Relaxed structures: MoNi

The amount of W in strained MoNi was varied, by putting it in place of one Mo atom in cells of 32, 16 and 8 atoms. In each cell the atoms and the lattice normal to the strained plane relaxed.

MoNi (P4/mmm), under +1.6% of biaxial strain in the (001) plane, relaxed in PBEsol (VASP):
{"group": "P4/mmm", "cell": {"a": 2.649, "c": 3.676}, "sites": [["Mo", "1a", 0, 0, 0], ["Ni", "1d", 0.5, 0.5, 0.5]]}

MoNi (P4/mmm), under +1.6% of biaxial strain in the (001) plane, relaxed in WC (Quantum ESPRESSO):
{"group": "P4/mmm", "cell": {"a": 2.649, "c": 3.69}, "sites": [["Mo", "1a", 0, 0, 0], ["Ni", "1d", 0.5, 0.5, 0.5]]}

MoNi (P4/mmm), under +1.6% of biaxial strain in the (001) plane, relaxed in r2SCAN (VASP):
{"group": "P4/mmm", "cell": {"a": 2.649, "c": 3.718}, "sites": [["Mo", "1a", 0, 0, 0], ["Ni", "1d", 0.5, 0.5, 0.5]]}

W substituting for Mo in MoNi (P4/mmm), under +1.6% of biaxial strain in the (001) plane, 6.25% W, relaxed in PBEsol (VASP):
{"group": "I4/mmm", "cell": {"a": 7.491, "c": 14.701}, "sites": [["Mo", "2b", 0, 0, 0.5], ["Mo", "4c", 0, 0.5, 0], ["Mo", "4d", 0, 0.5, 0.25], ["Mo", "4e", 0, 0, 0.2503], ["Mo", "8f", 0.25, 0.25, 0.25], ["Mo", "8h", 0.249, 0.249, 0.5], ["Ni", "16n", 0, 0.2494, 0.1247], ["Ni", "16n", 0, 0.2503, 0.3749], ["W", "2a", 0, 0, 0]]}

W substituting for Mo in MoNi (P4/mmm), under +1.6% of biaxial strain in the (001) plane, 12.5% W, relaxed in PBEsol (VASP):
{"group": "I4/mmm", "cell": {"a": 7.491, "c": 7.36}, "sites": [["Mo", "2b", 0, 0, 0.5], ["Mo", "4c", 0, 0.5, 0], ["Mo", "8h", 0.2485, 0.2485, 0.5], ["Ni", "16n", 0, 0.2497, 0.2487], ["W", "2a", 0, 0, 0]]}

W substituting for Mo in MoNi (P4/mmm), under +1.6% of biaxial strain in the (001) plane, 25% W, relaxed in PBEsol (VASP):
{"group": "I4/mmm", "cell": {"a": 5.297, "c": 7.361}, "sites": [["Mo", "2b", 0, 0, 0.5], ["Mo", "4c", 0, 0.5, 0], ["Ni", "8f", 0.25, 0.25, 0.25], ["W", "2a", 0, 0, 0]]}

W substituting for Mo in MoNi (P4/mmm), under +1.6% of biaxial strain in the (001) plane, 25% W, relaxed in WC (Quantum ESPRESSO):
{"group": "I4/mmm", "cell": {"a": 5.297, "c": 7.39}, "sites": [["Mo", "2b", 0, 0, 0.5], ["Mo", "4c", 0, 0.5, 0], ["Ni", "8f", 0.25, 0.25, 0.25], ["W", "2a", 0, 0, 0]]}

W substituting for Mo in MoNi (P4/mmm), under +1.6% of biaxial strain in the (001) plane, 25% W, relaxed in r2SCAN (VASP):
{"group": "I4/mmm", "cell": {"a": 5.297, "c": 7.442}, "sites": [["Mo", "2b", 0, 0, 0.5], ["Mo", "4c", 0, 0.5, 0], ["Ni", "8f", 0.25, 0.25, 0.25], ["W", "2a", 0, 0, 0]]}
